Crystal record: LaSn2 (I41/amd)

LaSn2 was built from YSi2 (I41/amd) by replacing Y by La, then replacing Si by Sn.

Method
The DFT code relaxed the cell in r2SCAN, with the DFT code's soft PAW datasets, plane waves to 500 eV, Gaussian smearing of 0.1 eV. A copy was also relaxed with the hybrid HSE06 and PBEsol.

Computing times, on virtual CPUs of a shared AMD EPYC server
Method | k-points | One run
r2SCAN | 8×8×8 | 49 s on 1 CPU
PBEsol | 8×8×8 | 40 s on 1 CPU
r2SCAN+rVV10 | 8×8×8 | 40 s on 1 CPU
HSE06 | 7×7×7 | 46 s on 8 CPUs
One run is the wall time to compute the 6-atom cell from scratch, at fixed geometry with those k-points, plus any analysis of its bands, orbitals and charges, which differs between methods.

The cell's proportions changed by 33% as it relaxed. A machine-learned potential finds that this structure, once disturbed, distorts and gains at least 112 meV per atom. HSE06 tends to make a metal's bands too wide and its moments too large, so a GGA is often nearer to measurement. The density of states is a broadened average over interpolated bands, and can be 20% or more from the value at the Fermi level itself.

Structure
The crystal is tetragonal (I41/amd). Its primitive cell in JSON:
{"lattice_angstrom": [[-4.4461, 0.0, 0.0], [0.0, 4.4461, 0.0], [2.2231, -2.2231, -9.4077]], "species": ["Sn", "Sn", "Sn", "Sn", "La", "La"], "fractional": [[0.0777, 0.0777, 0.1553], [0.6723, 0.1723, 0.3447], [0.8277, 0.3277, 0.6553], [0.9223, 0.9223, 0.8447], [0.25, 0.75, 0.5], [0.5, 0.5, 0.0]]}

Stability
At 0 K, r2SCAN finds no imaginary vibration at the zone centre, though PBEsol finds it unstable against strain.

Properties
Formation energy (eV/atom): r2SCAN gives −0.618, HSE06 gives −0.616, PBEsol gives −0.597
Volume per atom (Å³): r2SCAN gives 30.99, HSE06 gives 30.73, PBEsol gives 29.81
Density of states at E_F (states/eV per atom): r2SCAN gives 0.47, HSE06 gives 0.39, PBEsol gives 0.49
Highest phonon at Γ (cm⁻¹): r2SCAN gives 168, HSE06 gives 174, PBEsol gives 175

It has no band gap in r2SCAN, and the states at the Fermi level are mainly La d and Sn p. It has none in HSE06 either.